Relaxed structures: YLuSc2O6

One point defect at a time was put into YLuSc2O6: Sc-on-Lu antisite; Y interstitial. The perfect cell has 40 atoms. Its lattice was held, and the atoms relaxed.

A neutral Sc-on-Lu antisite in YLuSc2O6 (R3), 40-atom cell, relaxed in r2SCAN:
{"group": "R3", "cell": {"a": 11.047, "c": 14.405}, "sites": [["Lu", "9b", 0.0001, 0.5002, 0.6397], ["O", "9b", 0.011, 0.8286, 0.5874], ["O", "9b", 0.0117, 0.1968, 0.0856], ["O", "9b", 0.0118, 0.6958, 0.086], ["O", "9b", 0.0118, 0.3575, 0.2523], ["O", "9b", 0.0144, 0.1508, 0.7504], ["O", "9b", 0.0147, 0.8581, 0.2534], ["O", "9b", 0.1788, 0.6921, 0.5855], ["O", "9b", 0.18, 0.0305, 0.4181], ["Sc", "3a", 0, 0, 0.3543], ["Sc", "3a", 0, 0, 0.6443], ["Sc", "3a", 0, 0, 0.8546], ["Sc", "9b", 0.0027, 0.501, 0.3535], ["Sc", "9b", 0.1675, 0.3358, 0.1893], ["Y", "3a", 0, 0, 0.1361], ["Y", "9b", 0.001, 0.5001, 0.1355]]}

A neutral Sc-on-Lu antisite in YLuSc2O6 (R3), 40-atom cell, relaxed in PBEsol:
{"group": "R3", "cell": {"a": 11.0, "c": 14.308}, "sites": [["Lu", "9b", 0.0001, 0.5001, 0.6394], ["O", "9b", 0.0114, 0.8287, 0.5874], ["O", "9b", 0.0118, 0.1969, 0.0858], ["O", "9b", 0.0119, 0.358, 0.2522], ["O", "9b", 0.012, 0.696, 0.0862], ["O", "9b", 0.0142, 0.1505, 0.7505], ["O", "9b", 0.0148, 0.8586, 0.2534], ["O", "9b", 0.1789, 0.6926, 0.5854], ["O", "9b", 0.1802, 0.0306, 0.4182], ["Sc", "3a", 0, 0, 0.3545], ["Sc", "3a", 0, 0, 0.644], ["Sc", "3a", 0, 0, 0.8547], ["Sc", "9b", 0.0028, 0.5011, 0.3537], ["Sc", "9b", 0.1676, 0.3358, 0.1895], ["Y", "3a", 0, 0, 0.136], ["Y", "9b", 0.001, 0.5001, 0.1354]]}

A neutral Y interstitial in YLuSc2O6 (R3), 40-atom cell, relaxed in r2SCAN:
{"group": "R3", "cell": {"a": 11.047, "c": 14.405}, "sites": [["Lu", "3a", 0, 0, 0.1802], ["Lu", "9b", 0.0002, 0.495, 0.1365], ["O", "9b", 0.0014, 0.8469, 0.7369], ["O", "9b", 0.0037, 0.6463, 0.248], ["O", "9b", 0.008, 0.3108, 0.088], ["O", "9b", 0.0103, 0.8322, 0.0875], ["O", "9b", 0.0131, 0.2011, 0.583], ["O", "9b", 0.0349, 0.1673, 0.2722], ["O", "9b", 0.1755, 0.021, 0.9101], ["O", "9b", 0.1763, 0.6946, 0.093], ["Sc", "3a", 0, 0, 0.3734], ["Sc", "3a", 0, 0, 0.82], ["Sc", "9b", 0.0014, 0.505, 0.8555], ["Sc", "9b", 0.0032, 0.504, 0.3516], ["Y", "3a", 0, 0, 0.6211], ["Y", "3a", 0, 0, 0.9982], ["Y", "9b", 0.1672, 0.3418, 0.9722]]}

A neutral Y interstitial in YLuSc2O6 (R3), 40-atom cell, relaxed in PBEsol:
{"group": "R3", "cell": {"a": 11.0, "c": 14.308}, "sites": [["Lu", "3a", 0, 0, 0.1812], ["Lu", "9b", 0.0003, 0.4945, 0.1358], ["O", "9b", 0.0006, 0.8472, 0.7354], ["O", "9b", 0.0024, 0.6456, 0.2478], ["O", "9b", 0.0078, 0.3094, 0.0883], ["O", "9b", 0.0109, 0.8334, 0.0877], ["O", "9b", 0.0133, 0.2021, 0.5831], ["O", "9b", 0.0357, 0.1675, 0.274], ["O", "9b", 0.1745, 0.0208, 0.9093], ["O", "9b", 0.1767, 0.6952, 0.0937], ["Sc", "3a", 0, 0, 0.3744], ["Sc", "3a", 0, 0, 0.8188], ["Sc", "9b", 0.0022, 0.5057, 0.856], ["Sc", "9b", 0.003, 0.5044, 0.3514], ["Y", "3a", 0, 0, 0.6192], ["Y", "3a", 0, 0, 0.9982], ["Y", "9b", 0.1664, 0.3415, 0.9725]]}
